Computed properties of TiMoSi4C6 (Pmm2)

TiMoSi4C6 was modelled from ZrMoSi4C6 (Pmm2; itself made from SiC by substitution) by replacing Zr by Ti.

Method
Structure relaxed by r2SCAN in our DFT code. Relaxed separately: the hybrid HSE06 (our DFT code), PBEsol (our DFT code) and the machine-learned potential MACE-MPA-0.

Computing times, on virtual CPUs of a shared AMD EPYC server
Method | k-points | One run
r2SCAN (our DFT code) | 10×10×2 | 79 s on 1 CPU
PBEsol (our DFT code) | 10×10×2 | 38 s on 1 CPU
SCAN (VASP) | 10×10×2 | not given
MS1 (VASP) | 10×10×2 | not given
HSE06 (our DFT code) | 10×10×2 | 69 s on 4 CPUs
HSE12s (our DFT code) | 10×10×2 | 65 s on 4 CPUs
MACE-MPA-0 | n/a | under 1 s on 1 CPU
One run is the wall time to compute the 12-atom cell from scratch, at fixed geometry with those k-points, plus any analysis of its bands, orbitals and charges, which differs between methods.

The formation energy's elemental references include diamond-cubic C. HSE06 tends to make a metal's bands too wide and its moments too large, so a GGA is often nearer to measurement. The density of states is a broadened average over interpolated bands, and can be 20% or more from the value at the Fermi level itself.

Structure
data_TiMoSi4C6
_symmetry_space_group_name_H-M 'Pmm2'
_symmetry_Int_Tables_number 25
_cell_length_a 3.132
_cell_length_b 3.137
_cell_length_c 13.69
_cell_angle_alpha 90
_cell_angle_beta 90
_cell_angle_gamma 90
loop_
_atom_site_label
_atom_site_fract_x
_atom_site_fract_y
_atom_site_fract_z
C1 0 0 0.9901
C2 0.5 0.5 0.833
C3 0 0 0.6759
C4 0.5 0.5 0.519
C5 0 0 0.3372
C6 0.5 0.5 0.1469
Si1 0 0.5 0.7551
Si2 0.5 0 0.5966
Si3 0 0.5 0.0704
Si4 0.5 0 0.9122
Ti1 0.5 0 0.2411
Mo1 0 0.5 0.4225

Properties
Property | r2SCAN | HSE06 | PBEsol | MACE-MPA-0
Formation energy (eV/atom) | −0.135 | −0.061 | −0.039 | −0.116
Volume per atom (Å³) | 11.21 | 11.11 | 11.13 | 11.24
Bulk modulus (GPa) | n/a | n/a | 214 | 187
Density of states within 0.4 eV of E_F (states/eV per atom) | 0.23 | 0.15 | 0.23 | n/a
Shear modulus (GPa) | n/a | n/a | 82 | 84
Debye temperature from elasticity (K) | n/a | n/a | 671 | 678

It has no band gap in r2SCAN, and the states at the Fermi level are mainly Mo d and Ti d. It has none in HSE06 or HSE12s either.

Stability
At 0 K, r2SCAN finds no imaginary vibration at the zone centre.